Relaxed structures: ZrTiSe2Te2

Biaxial strain was applied to a sheet of ZrTiSe2Te2 in its plane. Positive strain is tensile. Only the atoms relaxed in the strained cells.

A sheet of ZrTiSe2Te2, relaxed in PBE:
6
Lattice="0 -6.5162 0 3.7829 0 0 0 0 16.4201" pbc="T T F"
Te 0 -2.125 6.52
Te 1.891 -5.481 6.552
Ti 0 -6.515 8.377
Zr 1.891 -3.259 8.443
Se 1.891 -0.99 9.809
Se 0 -4.438 9.9

A sheet of ZrTiSe2Te2, +0.75% biaxial strain in its plane, relaxed in PBE:
6
Lattice="0 -6.5617 0 3.81 0 0 0 0 16.4201" pbc="T T F"
Te 0 -2.14 6.53
Te 1.905 -5.518 6.56
Ti 0 -6.561 8.377
Zr 1.905 -3.281 8.446
Se 1.905 -0.997 9.798
Se 0 -4.469 9.89

A sheet of ZrTiSe2Te2, +1.5% biaxial strain in its plane, relaxed in PBE:
6
Lattice="0 -6.6105 0 3.8383 0 0 0 0 16.4201" pbc="T T F"
Te 0 -2.157 6.543
Te 1.919 -5.559 6.573
Ti 0 -6.609 8.378
Zr 1.919 -3.305 8.448
Se 1.919 -1.004 9.783
Se 0 -4.502 9.876

A sheet of ZrTiSe2Te2, +3% biaxial strain in its plane, relaxed in PBE:
6
Lattice="0 -6.7082 0 3.895 0 0 0 0 16.4201" pbc="T T F"
Te 1.948 -5.637 6.594
Te 0 -2.189 6.569
Ti 0 -0.003 8.379
Zr 1.948 -3.356 8.455
Se 1.948 -1.018 9.754
Se 0 -4.568 9.851
